Relaxed structures: InGa3Al2N6

In InGa3Al2N6, every N atom was replaced by P, As or Sb. Each began in the structure of InGa3Al2N6, and the atoms and the lattice relaxed within its symmetry.

InGa3Al2N6 (P3m1), relaxed in r2SCAN (our DFT code):
{"group": "P3m1", "cell": {"a": 3.209, "c": 15.754}, "sites": [["Al", "1c", "2/3", "1/3", 0.5112], ["Al", "1c", "2/3", "1/3", 0.8319], ["Ga", "1b", "1/3", "2/3", 0.672], ["Ga", "1b", "1/3", "2/3", 0.9926], ["Ga", "1c", "2/3", "1/3", 0.1563], ["In", "1b", "1/3", "2/3", 0.3366], ["N", "1b", "1/3", "2/3", 0.1164], ["N", "1b", "1/3", "2/3", 0.4757], ["N", "1b", "1/3", "2/3", 0.7961], ["N", "1c", "2/3", "1/3", 0.2784], ["N", "1c", "2/3", "1/3", 0.6311], ["N", "1c", "2/3", "1/3", 0.9517]]}

InGa3Al2N6 (P3m1), relaxed in BLYP (VASP):
{"group": "P3m1", "cell": {"a": 3.275, "c": 16.095}, "sites": [["Al", "1c", "2/3", "1/3", 0.5113], ["Al", "1c", "2/3", "1/3", 0.8318], ["Ga", "1b", "1/3", "2/3", 0.6719], ["Ga", "1b", "1/3", "2/3", 0.9922], ["Ga", "1c", "2/3", "1/3", 0.1568], ["In", "1b", "1/3", "2/3", 0.3368], ["N", "1b", "1/3", "2/3", 0.1163], ["N", "1b", "1/3", "2/3", 0.4764], ["N", "1b", "1/3", "2/3", 0.7964], ["N", "1c", "2/3", "1/3", 0.2793], ["N", "1c", "2/3", "1/3", 0.6302], ["N", "1c", "2/3", "1/3", 0.9506]]}

InGa3Al2N6 (P3m1), relaxed in OFR2 (VASP):
{"group": "P3m1", "cell": {"a": 3.211, "c": 15.774}, "sites": [["Al", "1c", "2/3", "1/3", 0.5109], ["Al", "1c", "2/3", "1/3", 0.832], ["Ga", "1b", "1/3", "2/3", 0.672], ["Ga", "1b", "1/3", "2/3", 0.993], ["Ga", "1c", "2/3", "1/3", 0.1564], ["In", "1b", "1/3", "2/3", 0.3366], ["N", "1b", "1/3", "2/3", 0.1166], ["N", "1b", "1/3", "2/3", 0.4754], ["N", "1b", "1/3", "2/3", 0.796], ["N", "1c", "2/3", "1/3", 0.2783], ["N", "1c", "2/3", "1/3", 0.631], ["N", "1c", "2/3", "1/3", 0.9519]]}

InGa3Al2P6 (P3m1), relaxed in r2SCAN (our DFT code):
{"group": "P3m1", "cell": {"a": 3.902, "c": 19.33}, "sites": [["Al", "1c", "2/3", "1/3", 0.5065], ["Al", "1c", "2/3", "1/3", 0.8333], ["Ga", "1b", "1/3", "2/3", 0.6705], ["Ga", "1b", "1/3", "2/3", 0.9972], ["Ga", "1c", "2/3", "1/3", 0.16], ["In", "1b", "1/3", "2/3", 0.3347], ["P", "1b", "1/3", "2/3", 0.12], ["P", "1b", "1/3", "2/3", 0.4666], ["P", "1b", "1/3", "2/3", 0.7933], ["P", "1c", "2/3", "1/3", 0.2818], ["P", "1c", "2/3", "1/3", 0.6297], ["P", "1c", "2/3", "1/3", 0.9565]]}

InGa3Al2P6 (P3m1), relaxed in PBEsol (our DFT code):
{"group": "P3m1", "cell": {"a": 3.892, "c": 19.267}, "sites": [["Al", "1c", "2/3", "1/3", 0.5063], ["Al", "1c", "2/3", "1/3", 0.8333], ["Ga", "1b", "1/3", "2/3", 0.6703], ["Ga", "1b", "1/3", "2/3", 0.9972], ["Ga", "1c", "2/3", "1/3", 0.16], ["In", "1b", "1/3", "2/3", 0.3347], ["P", "1b", "1/3", "2/3", 0.1201], ["P", "1b", "1/3", "2/3", 0.4664], ["P", "1b", "1/3", "2/3", 0.7932], ["P", "1c", "2/3", "1/3", 0.282], ["P", "1c", "2/3", "1/3", 0.6297], ["P", "1c", "2/3", "1/3", 0.9567]]}

InGa3Al2P6 (P3m1), relaxed in BLYP (VASP):
{"group": "P3m1", "cell": {"a": 3.996, "c": 19.774}, "sites": [["Al", "1c", "2/3", "1/3", 0.5066], ["Al", "1c", "2/3", "1/3", 0.8328], ["Ga", "1b", "1/3", "2/3", 0.6704], ["Ga", "1b", "1/3", "2/3", 0.9965], ["Ga", "1c", "2/3", "1/3", 0.1603], ["In", "1b", "1/3", "2/3", 0.335], ["P", "1b", "1/3", "2/3", 0.1198], ["P", "1b", "1/3", "2/3", 0.4677], ["P", "1b", "1/3", "2/3", 0.7938], ["P", "1c", "2/3", "1/3", 0.2829], ["P", "1c", "2/3", "1/3", 0.629], ["P", "1c", "2/3", "1/3", 0.9552]]}

InGa3Al2P6 (P3m1), relaxed in OFR2 (VASP):
{"group": "P3m1", "cell": {"a": 3.889, "c": 19.273}, "sites": [["Al", "1c", "2/3", "1/3", 0.5064], ["Al", "1c", "2/3", "1/3", 0.8333], ["Ga", "1b", "1/3", "2/3", 0.6703], ["Ga", "1b", "1/3", "2/3", 0.9975], ["Ga", "1c", "2/3", "1/3", 0.1601], ["In", "1b", "1/3", "2/3", 0.3347], ["P", "1b", "1/3", "2/3", 0.1202], ["P", "1b", "1/3", "2/3", 0.4665], ["P", "1b", "1/3", "2/3", 0.7931], ["P", "1c", "2/3", "1/3", 0.2818], ["P", "1c", "2/3", "1/3", 0.6296], ["P", "1c", "2/3", "1/3", 0.9567]]}

InGa3Al2As6 (P3m1), relaxed in r2SCAN (our DFT code):
{"group": "P3m1", "cell": {"a": 4.048, "c": 20.053}, "sites": [["Al", "1c", "2/3", "1/3", 0.506], ["Al", "1c", "2/3", "1/3", 0.8331], ["As", "1b", "1/3", "2/3", 0.1203], ["As", "1b", "1/3", "2/3", 0.4663], ["As", "1b", "1/3", "2/3", 0.7933], ["As", "1c", "2/3", "1/3", 0.2826], ["As", "1c", "2/3", "1/3", 0.6292], ["As", "1c", "2/3", "1/3", 0.9564], ["Ga", "1b", "1/3", "2/3", 0.6703], ["Ga", "1b", "1/3", "2/3", 0.9973], ["Ga", "1c", "2/3", "1/3", 0.1605], ["In", "1b", "1/3", "2/3", 0.3348]]}

InGa3Al2As6 (P3m1), relaxed in PBEsol (our DFT code):
{"group": "P3m1", "cell": {"a": 4.043, "c": 20.007}, "sites": [["Al", "1c", "2/3", "1/3", 0.5058], ["Al", "1c", "2/3", "1/3", 0.8331], ["As", "1b", "1/3", "2/3", 0.1204], ["As", "1b", "1/3", "2/3", 0.4661], ["As", "1b", "1/3", "2/3", 0.7932], ["As", "1c", "2/3", "1/3", 0.2827], ["As", "1c", "2/3", "1/3", 0.6293], ["As", "1c", "2/3", "1/3", 0.9566], ["Ga", "1b", "1/3", "2/3", 0.6702], ["Ga", "1b", "1/3", "2/3", 0.9973], ["Ga", "1c", "2/3", "1/3", 0.1605], ["In", "1b", "1/3", "2/3", 0.3348]]}

InGa3Al2As6 (P3m1), relaxed in BLYP (VASP):
{"group": "P3m1", "cell": {"a": 4.175, "c": 20.671}, "sites": [["Al", "1c", "2/3", "1/3", 0.5062], ["Al", "1c", "2/3", "1/3", 0.8326], ["As", "1b", "1/3", "2/3", 0.12], ["As", "1b", "1/3", "2/3", 0.4673], ["As", "1b", "1/3", "2/3", 0.7936], ["As", "1c", "2/3", "1/3", 0.2837], ["As", "1c", "2/3", "1/3", 0.6286], ["As", "1c", "2/3", "1/3", 0.9551], ["Ga", "1b", "1/3", "2/3", 0.6701], ["Ga", "1b", "1/3", "2/3", 0.9965], ["Ga", "1c", "2/3", "1/3", 0.1608], ["In", "1b", "1/3", "2/3", 0.3353]]}

InGa3Al2As6 (P3m1), relaxed in OFR2 (VASP):
{"group": "P3m1", "cell": {"a": 4.033, "c": 19.976}, "sites": [["Al", "1c", "2/3", "1/3", 0.506], ["Al", "1c", "2/3", "1/3", 0.8334], ["As", "1b", "1/3", "2/3", 0.1202], ["As", "1b", "1/3", "2/3", 0.466], ["As", "1b", "1/3", "2/3", 0.7934], ["As", "1c", "2/3", "1/3", 0.2822], ["As", "1c", "2/3", "1/3", 0.6295], ["As", "1c", "2/3", "1/3", 0.9567], ["Ga", "1b", "1/3", "2/3", 0.6706], ["Ga", "1b", "1/3", "2/3", 0.9974], ["Ga", "1c", "2/3", "1/3", 0.16], ["In", "1b", "1/3", "2/3", 0.3346]]}

InGa3Al2Sb6 (P3m1), relaxed in r2SCAN (our DFT code):
{"group": "P3m1", "cell": {"a": 4.381, "c": 21.712}, "sites": [["Al", "1c", "2/3", "1/3", 0.5051], ["Al", "1c", "2/3", "1/3", 0.8335], ["Ga", "1b", "1/3", "2/3", 0.6698], ["Ga", "1b", "1/3", "2/3", 0.998], ["Ga", "1c", "2/3", "1/3", 0.1612], ["In", "1b", "1/3", "2/3", 0.3343], ["Sb", "1b", "1/3", "2/3", 0.121], ["Sb", "1b", "1/3", "2/3", 0.4646], ["Sb", "1b", "1/3", "2/3", 0.7927], ["Sb", "1c", "2/3", "1/3", 0.2835], ["Sb", "1c", "2/3", "1/3", 0.629], ["Sb", "1c", "2/3", "1/3", 0.9573]]}

InGa3Al2Sb6 (P3m1), relaxed in PBEsol (our DFT code):
{"group": "P3m1", "cell": {"a": 4.366, "c": 21.618}, "sites": [["Al", "1c", "2/3", "1/3", 0.5055], ["Al", "1c", "2/3", "1/3", 0.8333], ["Ga", "1b", "1/3", "2/3", 0.6696], ["Ga", "1b", "1/3", "2/3", 0.9976], ["Ga", "1c", "2/3", "1/3", 0.161], ["In", "1b", "1/3", "2/3", 0.3348], ["Sb", "1b", "1/3", "2/3", 0.1208], ["Sb", "1b", "1/3", "2/3", 0.4648], ["Sb", "1b", "1/3", "2/3", 0.7926], ["Sb", "1c", "2/3", "1/3", 0.2834], ["Sb", "1c", "2/3", "1/3", 0.6294], ["Sb", "1c", "2/3", "1/3", 0.9573]]}

InGa3Al2Sb6 (P3m1), relaxed in BLYP (VASP):
{"group": "P3m1", "cell": {"a": 4.528, "c": 22.43}, "sites": [["Al", "1c", "2/3", "1/3", 0.5055], ["Al", "1c", "2/3", "1/3", 0.833], ["Ga", "1b", "1/3", "2/3", 0.6697], ["Ga", "1b", "1/3", "2/3", 0.9972], ["Ga", "1c", "2/3", "1/3", 0.1613], ["In", "1b", "1/3", "2/3", 0.335], ["Sb", "1b", "1/3", "2/3", 0.1207], ["Sb", "1b", "1/3", "2/3", 0.4656], ["Sb", "1b", "1/3", "2/3", 0.7931], ["Sb", "1c", "2/3", "1/3", 0.2844], ["Sb", "1c", "2/3", "1/3", 0.6285], ["Sb", "1c", "2/3", "1/3", 0.9561]]}

InGa3Al2Sb6 (P3m1), relaxed in OFR2 (VASP):
{"group": "P3m1", "cell": {"a": 4.353, "c": 21.574}, "sites": [["Al", "1c", "2/3", "1/3", 0.5052], ["Al", "1c", "2/3", "1/3", 0.8339], ["Ga", "1b", "1/3", "2/3", 0.6696], ["Ga", "1b", "1/3", "2/3", 0.9982], ["Ga", "1c", "2/3", "1/3", 0.161], ["In", "1b", "1/3", "2/3", 0.3341], ["Sb", "1b", "1/3", "2/3", 0.121], ["Sb", "1b", "1/3", "2/3", 0.4643], ["Sb", "1b", "1/3", "2/3", 0.7926], ["Sb", "1c", "2/3", "1/3", 0.2832], ["Sb", "1c", "2/3", "1/3", 0.6292], ["Sb", "1c", "2/3", "1/3", 0.9577]]}
